Crystal record: LiFeSb (P4/nmm)

LiFeSb was modelled from LiFeP (P4/nmm) by replacing P by Sb.

How was it computed?
The geometry is from r2SCAN (VASP, 520 eV cutoff) under symmetry constraints. Values from PBEsol (VASP) and the machine-learned potential SevenNet-0 follow a separate relaxation.

Computing times, on virtual CPUs of a shared AMD EPYC server
Method | k-points | One run
r2SCAN (VASP) | 10×10×6 | not given
r2SCAN (GPAW) | 10×10×6 | 7 min on 8 CPUs
PBEsol (VASP) | 10×10×6 | not given
SCAN (VASP) | 10×10×6 | not given
SevenNet-0 | n/a | under 1 s on 1 CPU
One run is the wall time to compute the 6-atom cell from scratch, at fixed geometry with those k-points, plus any analysis of its bands, orbitals and charges, which differs between methods.

r2SCAN tends to overstate a metal's moments. Bulk LiFeSb was computed with parallel spins. At its relaxed geometry under PBEsol, the lower of two antiparallel starts ends about 35 meV per magnetic atom higher, and no other order was tried. That test may not hold for r2SCAN, which finds much larger moments.

Where are the atoms?
The crystal is tetragonal (P4/nmm). Its primitive cell in JSON:
{"lattice_angstrom": [[3.9178, 0.0, 0.0], [0.0, 3.9178, 0.0], [0.0, 0.0, 6.9408]], "species": ["Li", "Li", "Sb", "Sb", "Fe", "Fe"], "fractional": [[0.0, 0.5, 0.6729], [0.5, 0.0, 0.3271], [0.5, 0.0, 0.7398], [0.0, 0.5, 0.2602], [0.0, 0.0, 0.0], [0.5, 0.5, 0.0]]}

What is known of its stability?
At 0 K, SevenNet-0 finds no imaginary vibration in a supercell of 48 atoms.

What does the calculation predict?
Property | r2SCAN | PBEsol | SevenNet-0
Formation energy (eV/atom) | −0.267 | −0.224 | −0.289
Spin moment per atom (μB) | 0.93 | 0.71 | n/a
Volume per atom (Å³) | 17.76 | 16.57 | 16.67
Bulk modulus (GPa) | n/a | n/a | 66

It has no band gap in r2SCAN, and the states at the Fermi level are mainly Fe d. LDA in the program GPAW has no result, as it didn't converge within the allowed steps.